Ti4CO2N (P4/mmm)

This crystal was derived from TiC (Fm-3m) by replacing 50% of the C by O in an ordered pattern, then making a 1 + 1 superlattice of C and N (001) planes.

r2SCAN: meta-GGA DFT (VASP), gave the structure
HSE06: hybrid DFT (VASP), at the r2SCAN geometry
PBEsol: plane-wave DFT (VASP), relaxed for itself
RPA@r2SCAN: random-phase approximation (VASP), at the r2SCAN geometry

Computing times, on virtual CPUs of a shared Intel Xeon server
Method | k-points | One run
r2SCAN (VASP) | 12×12×4 | not given
r2SCAN (GPAW) | 12×12×4 | 2.8 min on 8 CPUs
PBEsol (VASP) | 12×12×4 | not given
LAK (VASP) | 12×12×4 | not given
rMS-RPBEl (VASP) | 12×12×4 | not given
HSE06 (VASP) | 12×12×4 | not given
RPA@r2SCAN (VASP) | n/a | not given
PBEsol+DMFT (w2dynamics) | 18×18×6 | not given
One run is the wall time to compute the 8-atom cell from scratch, at fixed geometry with those k-points, plus any analysis of its bands, orbitals and charges, which differs between methods. HSE06 (VASP) takes its exact exchange from every second k-point along each axis. The RPA's time for a cell covers about twenty starts of its program, on the primitive cell and several k-meshes, which count as one run. DMFT's k-points and times are for primitive cells, which can have fewer atoms, and one run covers its bands and all the iterations of its loop.

The formation energy's elemental references include diamond-cubic C. The RPA's numerical error is about 5 meV per atom in a crystal with a clear gap and 15 in one without, or at times three times that, so it doesn't resolve smaller differences. HSE06 tends to make a metal's bands too wide and its moments too large, so a GGA is often nearer to measurement. The density of states is a broadened average over interpolated bands, and can be 20% or more from the value at the Fermi level itself.

The crystal is tetragonal, P4/mmm (No. 123), with a = 3.019 Å, c = 8.567 Å. Its sites are N 1a (0, 0, 0); C 1b (0, 0, 1/2); O 2h (1/2, 1/2, 0.248); Ti 2g (0, 0, 0.253), 1c (1/2, 1/2, 0), 1d (1/2, 1/2, 1/2).

Method | Formation energy (eV/atom) | Volume per atom (Å³) | Density of states within 0.4 eV of E_F (states/eV per atom)
r2SCAN | −2.091 | 9.76 | 0.51
HSE06 | n/a | n/a | 0.39
PBEsol | −2.030 | 9.51 | 0.50
RPA@r2SCAN | −1.976 | n/a | n/a

It has no band gap in r2SCAN, and the states at the Fermi level are mainly Ti d. It has none in HSE06 either. The hybrid sX-LDA in the program VASP has no result, as it failed a test of convergence. Dynamical mean-field theory (PBEsol+DMFT in w2dynamics; U = 4.6 eV and J = 0.57 eV on Ti d; a static U of 6 eV on N p and 8 eV on O p) describes the paramagnet at 600 K. Such results depend on U and J, and some true Mott insulators stay metals. The paramagnet is a Fermi liquid. It has a mass enhancement of 1.3 and no large unscreened d moment.

At 0 K, PBEsol finds no imaginary vibration at the zone centre, though the machine-learned potential SevenNet-0 finds it unstable, with imaginary vibration at the zone centre (down to 96i cm⁻¹).